Relaxed structures: As2Te3

In As2Te3, one Te atom in 21 (3-fold site) was replaced by Si, Cr or Pd. All runs used one cell of 35 atoms, in which the atoms and the lattice relaxed.

Si substituting for Te (3-fold site) in As2Te3 (R-3m), 1 in 21, relaxed in r2SCAN+rVV10:
{"group": "R3", "cell": {"a": 10.743, "c": 29.194}, "sites": [["As", "3a", 0, 0, 0.5551], ["As", "3a", 0, 0, 0.7549], ["As", "9b", 0.0414, 0.2088, 0.3919], ["As", "9b", 0.0615, 0.2368, 0.2102], ["As", "9b", 0.1165, 0.6889, 0.7522], ["As", "9b", 0.1465, 0.7079, 0.5351], ["Si", "3a", 0, 0, 0.3414], ["Te", "3a", 0, 0, 0.1461], ["Te", "3a", 0, 0, 0.9265], ["Te", "9b", 0.0428, 0.2345, 0.8118], ["Te", "9b", 0.0468, 0.2409, 0.5975], ["Te", "9b", 0.0532, 0.2437, 0.0248], ["Te", "9b", 0.1407, 0.7158, 0.3596], ["Te", "9b", 0.1427, 0.714, 0.1445], ["Te", "9b", 0.1505, 0.7173, 0.9312]]}

Si substituting for Te (3-fold site) in As2Te3 (R-3m), 1 in 21, relaxed in rVV10:
{"group": "R3", "cell": {"a": 10.987, "c": 29.435}, "sites": [["As", "3a", 0, 0, 0.6957], ["As", "3a", 0, 0, 0.8942], ["As", "9b", 0.0432, 0.2169, 0.5402], ["As", "9b", 0.059, 0.2379, 0.3532], ["As", "9b", 0.1235, 0.6953, 0.8918], ["As", "9b", 0.1441, 0.7064, 0.6789], ["Si", "3a", 0, 0, 0.495], ["Te", "3a", 0, 0, 0.0712], ["Te", "3a", 0, 0, 0.2876], ["Te", "9b", 0.0438, 0.234, 0.9542], ["Te", "9b", 0.0477, 0.24, 0.7408], ["Te", "9b", 0.0519, 0.2421, 0.166], ["Te", "9b", 0.1407, 0.7156, 0.5001], ["Te", "9b", 0.1408, 0.7144, 0.2863], ["Te", "9b", 0.1487, 0.7167, 0.074]]}

Cr substituting for Te (3-fold site) in As2Te3 (R-3m), 1 in 21, spin-polarized, relaxed in r2SCAN+rVV10:
{"group": "R3", "cell": {"a": 10.729, "c": 29.133}, "sites": [["As", "3a", 0, 0, 0.1793], ["As", "3a", 0, 0, 0.9837], ["As", "9b", 0.0419, 0.2064, 0.8184], ["As", "9b", 0.0627, 0.2402, 0.641], ["As", "9b", 0.1204, 0.6844, 0.1813], ["As", "9b", 0.1535, 0.7125, 0.961], ["Cr", "3a", 0, 0, 0.7585], ["Te", "3a", 0, 0, 0.3544], ["Te", "3a", 0, 0, 0.5734], ["Te", "9b", 0.0441, 0.2369, 0.241], ["Te", "9b", 0.0452, 0.2415, 0.0264], ["Te", "9b", 0.048, 0.2403, 0.4545], ["Te", "9b", 0.1424, 0.7147, 0.7887], ["Te", "9b", 0.1446, 0.7149, 0.574], ["Te", "9b", 0.1545, 0.7162, 0.364]]}

Cr substituting for Te (3-fold site) in As2Te3 (R-3m), 1 in 21, spin-polarized, relaxed in rVV10:
{"group": "R3", "cell": {"a": 11.008, "c": 29.133}, "sites": [["As", "3a", 0, 0, 0.5534], ["As", "3a", 0, 0, 0.7484], ["As", "9b", 0.0423, 0.2044, 0.3917], ["As", "9b", 0.0606, 0.2397, 0.2133], ["As", "9b", 0.1231, 0.6877, 0.7497], ["As", "9b", 0.154, 0.7144, 0.5335], ["Cr", "3a", 0, 0, 0.3323], ["Te", "3a", 0, 0, 0.1446], ["Te", "3a", 0, 0, 0.9286], ["Te", "9b", 0.044, 0.2358, 0.8125], ["Te", "9b", 0.0464, 0.2399, 0.5991], ["Te", "9b", 0.0468, 0.241, 0.0243], ["Te", "9b", 0.1413, 0.7154, 0.3578], ["Te", "9b", 0.1432, 0.714, 0.1447], ["Te", "9b", 0.1572, 0.7154, 0.9375]]}

Pd substituting for Te (3-fold site) in As2Te3 (R-3m), 1 in 21, relaxed in r2SCAN+rVV10:
{"group": "R3", "cell": {"a": 10.79, "c": 28.766}, "sites": [["As", "3a", 0, 0, 0.182], ["As", "3a", 0, 0, 0.9841], ["As", "9b", 0.0408, 0.2017, 0.8195], ["As", "9b", 0.0586, 0.232, 0.6404], ["As", "9b", 0.1119, 0.6816, 0.1794], ["As", "9b", 0.1553, 0.718, 0.9622], ["Pd", "3a", 0, 0, 0.7625], ["Te", "3a", 0, 0, 0.3546], ["Te", "3a", 0, 0, 0.5745], ["Te", "9b", 0.043, 0.2345, 0.2401], ["Te", "9b", 0.0456, 0.2415, 0.0268], ["Te", "9b", 0.0496, 0.2452, 0.4538], ["Te", "9b", 0.1408, 0.7165, 0.7879], ["Te", "9b", 0.1466, 0.7148, 0.5725], ["Te", "9b", 0.1589, 0.7154, 0.3648]]}

Pd substituting for Te (3-fold site) in As2Te3 (R-3m), 1 in 21, relaxed in rVV10:
{"group": "R3", "cell": {"a": 11.058, "c": 28.904}, "sites": [["As", "3a", 0, 0, 0.2493], ["As", "3a", 0, 0, 0.4469], ["As", "9b", 0.0182, 0.7843, 0.9187], ["As", "9b", 0.0521, 0.8224, 0.1325], ["As", "9b", 0.1574, 0.4347, 0.4533], ["As", "9b", 0.1714, 0.4623, 0.2718], ["Pd", "3a", 0, 0, 0.662], ["Te", "3a", 0, 0, 0.0726], ["Te", "3a", 0, 0, 0.8549], ["Te", "9b", 0.0483, 0.8131, 0.5244], ["Te", "9b", 0.049, 0.8258, 0.729], ["Te", "9b", 0.0493, 0.8069, 0.3092], ["Te", "9b", 0.1368, 0.4229, 0.6428], ["Te", "9b", 0.1395, 0.4269, 0.068], ["Te", "9b", 0.1428, 0.433, 0.8551]]}
